Relaxed structures: CdS

In CdS, one S atom in 12 (site 3 of 3) was replaced by P, Se or Bi. All runs used one cell of 24 atoms, in which the atoms and the lattice relaxed.

P substituting for S (site 3 of 3) in CdS (R3m), 1 in 12, spin-polarized, relaxed in r2SCAN:
{"group": "R3m", "cell": {"a": 8.286, "c": 30.775}, "sites": [["Cd", "3a", 0, 0, 0.0542], ["Cd", "3a", 0, 0, 0.2788], ["Cd", "3a", 0, 0, 0.4976], ["Cd", "9b", 0.1668, 0.3337, 0.8337], ["Cd", "9b", 0.1684, 0.3369, 0.389], ["Cd", "9b", 0.1687, 0.3373, 0.61], ["P", "3a", 0, 0, 0.973], ["S", "3a", 0, 0, 0.1958], ["S", "3a", 0, 0, 0.4151], ["S", "9b", 0.0031, 0.5015, 0.194], ["S", "9b", 0.1668, 0.3336, 0.7511], ["S", "9b", 0.1678, 0.3357, 0.3057]]}

P substituting for S (site 3 of 3) in CdS (R3m), 1 in 12, spin-polarized, relaxed in PBEsol:
{"group": "R3m", "cell": {"a": 8.206, "c": 30.495}, "sites": [["Cd", "3a", 0, 0, 0.5025], ["Cd", "3a", 0, 0, 0.7211], ["Cd", "3a", 0, 0, 0.9458], ["Cd", "9b", 0.0001, 0.5001, 0.4996], ["Cd", "9b", 0.0037, 0.5018, 0.9445], ["Cd", "9b", 0.005, 0.5025, 0.7232], ["P", "3a", 0, 0, 0.027], ["S", "3a", 0, 0, 0.585], ["S", "3a", 0, 0, 0.8042], ["S", "9b", 0.0004, 0.5002, 0.5822], ["S", "9b", 0.0026, 0.5013, 0.0277], ["S", "9b", 0.1683, 0.3366, 0.1392]]}

P substituting for S (site 3 of 3) in CdS (R3m), 1 in 12, spin-polarized, relaxed in r2SCAN+D3(BJ)-ATM:
{"group": "R3m", "cell": {"a": 8.25, "c": 30.672}, "sites": [["Cd", "3a", 0, 0, 0.5026], ["Cd", "3a", 0, 0, 0.7211], ["Cd", "3a", 0, 0, 0.9458], ["Cd", "9b", 0.0004, 0.5002, 0.4996], ["Cd", "9b", 0.0038, 0.5019, 0.9444], ["Cd", "9b", 0.0041, 0.502, 0.7233], ["P", "3a", 0, 0, 0.0269], ["S", "3a", 0, 0, 0.5851], ["S", "3a", 0, 0, 0.8041], ["S", "9b", 0.0004, 0.5002, 0.5821], ["S", "9b", 0.0026, 0.5013, 0.0276], ["S", "9b", 0.1683, 0.3366, 0.1393]]}

Se substituting for S (site 3 of 3) in CdS (R3m), 1 in 12, relaxed in r2SCAN:
{"group": "R3m", "cell": {"a": 8.352, "c": 30.593}, "sites": [["Cd", "3a", 0, 0, 0.5017], ["Cd", "3a", 0, 0, 0.722], ["Cd", "3a", 0, 0, 0.9412], ["Cd", "9b", 0.0013, 0.5007, 0.9444], ["Cd", "9b", 0.167, 0.3339, 0.8327], ["Cd", "9b", 0.1711, 0.3421, 0.0565], ["S", "3a", 0, 0, 0.5848], ["S", "3a", 0, 0, 0.8055], ["S", "9b", 0.1669, 0.3338, 0.3612], ["S", "9b", 0.1677, 0.3354, 0.9161], ["S", "9b", 0.1679, 0.3358, 0.1397], ["Se", "3a", 0, 0, 0.0276]]}

Se substituting for S (site 3 of 3) in CdS (R3m), 1 in 12, relaxed in PBEsol:
{"group": "R3m", "cell": {"a": 8.274, "c": 30.33}, "sites": [["Cd", "3a", 0, 0, 0.5588], ["Cd", "3a", 0, 0, 0.7779], ["Cd", "3a", 0, 0, 0.9983], ["Cd", "9b", 0.0007, 0.5003, 0.0006], ["Cd", "9b", 0.009, 0.5045, 0.7768], ["Cd", "9b", 0.1673, 0.3346, 0.8889], ["S", "3a", 0, 0, 0.6944], ["S", "3a", 0, 0, 0.9152], ["S", "9b", 0.0007, 0.5003, 0.4722], ["S", "9b", 0.0022, 0.5011, 0.9173], ["S", "9b", 0.0024, 0.5012, 0.6937], ["Se", "3a", 0, 0, 0.4725]]}

Se substituting for S (site 3 of 3) in CdS (R3m), 1 in 12, relaxed in r2SCAN+D3(BJ)-ATM:
{"group": "R3m", "cell": {"a": 8.318, "c": 30.477}, "sites": [["Cd", "3a", 0, 0, 0.5018], ["Cd", "3a", 0, 0, 0.722], ["Cd", "3a", 0, 0, 0.9412], ["Cd", "9b", 0.0014, 0.5007, 0.9444], ["Cd", "9b", 0.167, 0.3339, 0.8327], ["Cd", "9b", 0.1711, 0.3422, 0.0565], ["S", "3a", 0, 0, 0.5849], ["S", "3a", 0, 0, 0.8055], ["S", "9b", 0.1669, 0.3339, 0.3612], ["S", "9b", 0.1677, 0.3354, 0.9161], ["S", "9b", 0.1679, 0.3358, 0.1397], ["Se", "3a", 0, 0, 0.0276]]}

Bi substituting for S (site 3 of 3) in CdS (R3m), 1 in 12, spin-polarized, relaxed in r2SCAN:
{"group": "R3m", "cell": {"a": 8.361, "c": 31.204}, "sites": [["Bi", "3a", 0, 0, 0.0241], ["Cd", "3a", 0, 0, 0.5074], ["Cd", "3a", 0, 0, 0.7215], ["Cd", "3a", 0, 0, 0.9345], ["Cd", "9b", 0.0063, 0.5032, 0.9446], ["Cd", "9b", 0.1676, 0.3353, 0.8314], ["Cd", "9b", 0.1782, 0.3563, 0.0604], ["S", "3a", 0, 0, 0.5883], ["S", "3a", 0, 0, 0.804], ["S", "9b", 0.0008, 0.5004, 0.0273], ["S", "9b", 0.1705, 0.341, 0.9132], ["S", "9b", 0.1717, 0.3434, 0.1414]]}

Bi substituting for S (site 3 of 3) in CdS (R3m), 1 in 12, spin-polarized, relaxed in PBEsol:
{"group": "R3m", "cell": {"a": 8.279, "c": 30.934}, "sites": [["Bi", "3a", 0, 0, 0.0239], ["Cd", "3a", 0, 0, 0.5075], ["Cd", "3a", 0, 0, 0.7217], ["Cd", "3a", 0, 0, 0.9342], ["Cd", "9b", 0.0062, 0.5031, 0.9447], ["Cd", "9b", 0.1678, 0.3356, 0.8314], ["Cd", "9b", 0.1783, 0.3565, 0.0604], ["S", "3a", 0, 0, 0.5884], ["S", "3a", 0, 0, 0.8041], ["S", "9b", 0.0004, 0.5002, 0.0273], ["S", "9b", 0.1706, 0.3412, 0.9132], ["S", "9b", 0.1718, 0.3436, 0.1413]]}

Bi substituting for S (site 3 of 3) in CdS (R3m), 1 in 12, spin-polarized, relaxed in r2SCAN+D3(BJ)-ATM:
{"group": "R3m", "cell": {"a": 8.323, "c": 31.098}, "sites": [["Bi", "3a", 0, 0, 0.024], ["Cd", "3a", 0, 0, 0.5077], ["Cd", "3a", 0, 0, 0.7214], ["Cd", "3a", 0, 0, 0.9344], ["Cd", "9b", 0.0067, 0.5034, 0.9447], ["Cd", "9b", 0.1676, 0.3352, 0.8313], ["Cd", "9b", 0.1782, 0.3563, 0.0605], ["S", "3a", 0, 0, 0.5886], ["S", "3a", 0, 0, 0.8039], ["S", "9b", 0.0009, 0.5004, 0.0273], ["S", "9b", 0.1705, 0.3411, 0.9131], ["S", "9b", 0.1719, 0.3438, 0.1414]]}
